Relaxed structures: PdCo2Si6

Biaxial strain was applied to PdCo2Si6 in the (10-10) plane. Positive strain is tensile. Indices refer to the conventional cell of the ordered crystal (P-3m1). On the cubic axes of the simpler crystal in which Co and Pd aren't told apart, (10-10) is of the type {211}. The atoms and the rest of the lattice relaxed, so that the only stress is the imposed one.

PdCo2Si6 (P-3m1), relaxed in LDA (VASP):
{"group": "P-3m1", "cell": {"a": 3.764, "c": 9.76}, "sites": [["Co", "2d", "1/3", "2/3", 0.6598], ["Pd", "1a", 0, 0, 0], ["Si", "2c", 0, 0, 0.266], ["Si", "2d", "1/3", "2/3", 0.4248], ["Si", "2d", "1/3", "2/3", 0.8878]]}

PdCo2Si6 (P-3m1), -1.5% biaxial strain in the (10-10) plane, relaxed in LDA (VASP):
{"group": "C2/m", "cell": {"a": 6.649, "b": 3.708, "c": 9.612, "beta": 91.02}, "sites": [["Co", "4i", 0.1684, 0.5, 0.6602], ["Pd", "2a", 0, 0, 0], ["Si", "4i", 0.0001, 0, 0.2665], ["Si", "4i", 0.1641, 0.5, 0.4226], ["Si", "4i", 0.17, 0.5, 0.8913]]}

PdCo2Si6 (P-3m1), -3% biaxial strain in the (10-10) plane, relaxed in LDA (VASP):
{"group": "C2/m", "cell": {"a": 6.792, "b": 3.651, "c": 9.467, "beta": 91.84}, "sites": [["Co", "4i", 0.1704, 0.5, 0.6607], ["Pd", "2a", 0, 0, 0], ["Si", "4i", 0.0003, 0, 0.267], ["Si", "4i", 0.161, 0.5, 0.4206], ["Si", "4i", 0.1741, 0.5, 0.8946]]}

PdCo2Si6 (P-3m1), -4.5% biaxial strain in the (10-10) plane, relaxed in LDA (VASP):
{"group": "C2/m", "cell": {"a": 6.909, "b": 3.595, "c": 9.321, "beta": 92.37}, "sites": [["Co", "4i", 0.1736, 0.5, 0.6613], ["Pd", "2a", 0, 0, 0], ["Si", "4i", 0.001, 0, 0.7327], ["Si", "4i", 0.1571, 0.5, 0.4196], ["Si", "4i", 0.1779, 0.5, 0.8972]]}

PdCo2Si6 (P-3m1), -4.5% biaxial strain in the (10-10) plane, other dimensions held, relaxed in LDA (VASP):
{"group": "C2/m", "cell": {"a": 6.52, "b": 3.595, "c": 9.319, "beta": 90.0}, "sites": [["Co", "4i", 0.1681, 0.5, 0.6603], ["Pd", "2a", 0, 0, 0], ["Si", "4i", 0.0025, 0, 0.2659], ["Si", "4i", 0.1619, 0.5, 0.4216], ["Si", "4i", 0.1732, 0.5, 0.8925]]}
